PtNi4CuAl4 (Amm2)

The starting structure is that of NiAl (Cmmm), with 1/5 of the Al replaced by Cu and 1/5 of the Ni replaced by Pt in one ordered arrangement.

Method
We optimised the atoms and lattice with plane-wave r2SCAN in our DFT code, keeping the symmetry. We then ran the hybrid HSE06 (our DFT code) on the result. For comparison we relaxed it with PBEsol (our DFT code) and the machine-learned potential PET-OMat-S.

Computing times, on virtual CPUs of a shared AMD EPYC server
Method | k-points | One run
r2SCAN (our DFT code) | 10×8×8 | 2 min on 2 CPUs
r2SCAN (VASP) | 10×8×8 | not given
PBEsol (our DFT code) | 10×8×8 | 1.7 min on 1 CPU
r2SCAN (our DFT code, second run) | 10×8×8 | 3.2 min on 2 CPUs
HSE06 (our DFT code) | 10×8×8 | 1.7 min on 12 CPUs
PET-OMat-S | n/a | under 1 s on 1 CPU
One run is the wall time to compute the 10-atom cell from scratch, at fixed geometry with those k-points, plus any analysis of its bands, orbitals and charges, which differs between methods.

The properties listed below are for a state with no moment on Ni. HSE06 tends to make a metal's bands too wide and its moments too large, so a GGA is often nearer to measurement. The density of states is a broadened average over interpolated bands, and can be 20% or more from the value at the Fermi level itself.

Structure
The crystal is orthorhombic (Amm2). Its primitive cell in POSCAR format:
PtNi4CuAl4
1.0
-3.3382 0 0
0 3.8178 0
0 -1.9089 -9.5274
Al Ni Cu Pt
4 4 1 1
Direct
0 0.5941 0.1882
0 0.194 0.388
0 0.8018 0.6037
0 0.4098 0.8197
0.5 0.0991 0.1982
0.5 0.6964 0.3928
0.5 0.9023 0.8047
0.5 0.5016 0.0032
0 0.0008 0.0016
0.5 0.3 0.6

Properties
Property | r2SCAN | HSE06 | PBEsol | PET-OMat-S
Formation energy (eV/atom) | −0.604 | n/a | −0.601 | −0.597
Volume per atom (Å³) | 12.14 | n/a | 12.09 | 12.44
Bulk modulus (GPa) | n/a | n/a | 183 | 166
Density of states at E_F (states/eV per atom) | 0.48 | 0.34 | 0.51 | n/a
Shear modulus (GPa) | n/a | n/a | 62 | 66
Debye temperature from elasticity (K) | n/a | n/a | 399 | 413
Highest phonon at Γ (cm⁻¹) | n/a | n/a | 372 | 359

It has no band gap in r2SCAN. It has none in HSE06 either. The force field EAM has no result, as it relaxes the parent to another structure.

Stability
At 0 K, PBEsol finds no imaginary vibration at the zone centre.